Crystal record: Rh2PtNiAl4 (R-3m)

The starting structure is a calculated one from the Alexandria database (agm004790105).

We optimised the atoms and lattice with plane-wave r2SCAN, keeping the symmetry. For comparison we relaxed it with the hybrid HSE06, the machine-learned potential MACE-MPA-0 and the hybrid HSEsol.

Computing times, on virtual CPUs of a shared AMD EPYC server
Method | k-points | One run
r2SCAN | 10×10×10 | 92 s on 1 CPU
r2SCAN (second run) | 10×10×10 | 54 s on 1 CPU
HSEsol | 8×8×8 | 65 s on 6 CPUs
HSE06 | 8×8×8 | 57 s on 8 CPUs
MACE-MPA-0 | n/a | under 1 s on 1 CPU
PBEsol+DMFT (w2dynamics) | 10×10×10 | not given
One run is the wall time to compute the 8-atom cell from scratch, at fixed geometry with those k-points, plus any analysis of its bands, orbitals and charges, which differs between methods. DMFT's k-points and times are for primitive cells, which can have fewer atoms, and one run covers its bands and all the iterations of its loop.

The properties listed below are for a state with no moment on Ni. HSE06 tends to make a metal's bands too wide and its moments too large, so a GGA is often nearer to measurement. HSEsol tends to make a metal's bands too wide and its moments too large, so a GGA is often nearer to measurement. HSEsol is HSE06's screened hybrid on PBEsol in place of PBE. The density of states is a broadened average over interpolated bands, and can be 20% or more from the value at the Fermi level itself.

The crystal is trigonal (R-3m). Its primitive cell in extended XYZ format, in Å:
8
Lattice="0 0 -4.2083 -3.6445 0 -2.1041 1.2148 6.8847 2.1041" pbc="T T T"
Al 0 2.494 0
Al -2.43 4.391 -4.208
Al -1.215 0.789 -2.104
Al -1.215 6.096 -2.104
Ni 0 0 0
Rh 0 5.143 0
Rh -2.43 1.742 -4.208
Pt -1.215 3.442 -2.104

At 0 K, r2SCAN finds no imaginary vibration at the zone centre, though PBEsol in a DFT program finds it unstable against strain.

Property | Method and value
Formation energy (eV/atom) | r2SCAN gives −0.964, HSE06 gives −1.086, MACE-MPA-0 gives −0.921
Volume per atom (Å³) | r2SCAN gives 13.20, HSE06 gives 13.13, MACE-MPA-0 gives 13.50, HSEsol gives 12.89
Density of states at E_F (states/eV per atom) | r2SCAN gives 0.56, HSE06 gives 0.45, HSEsol gives 0.44
Highest phonon at Γ (cm⁻¹) | r2SCAN gives 337, HSE06 gives 335, MACE-MPA-0 gives 313, HSEsol gives 345

It has no band gap in r2SCAN, and the states at the Fermi level are mainly Rh d and Ni d. It has none in HSEsol or HSE06 either. Dynamical mean-field theory (PBEsol+DMFT in w2dynamics; U = 8.5 eV and J = 0.93 eV on Ni d; U = 4.5 eV and J = 0.67 eV on Rh d) describes the paramagnet at 600 K. Such results depend on U and J. The paramagnet is a Fermi liquid. It has a mass enhancement of 1.2 and no large unscreened d moment.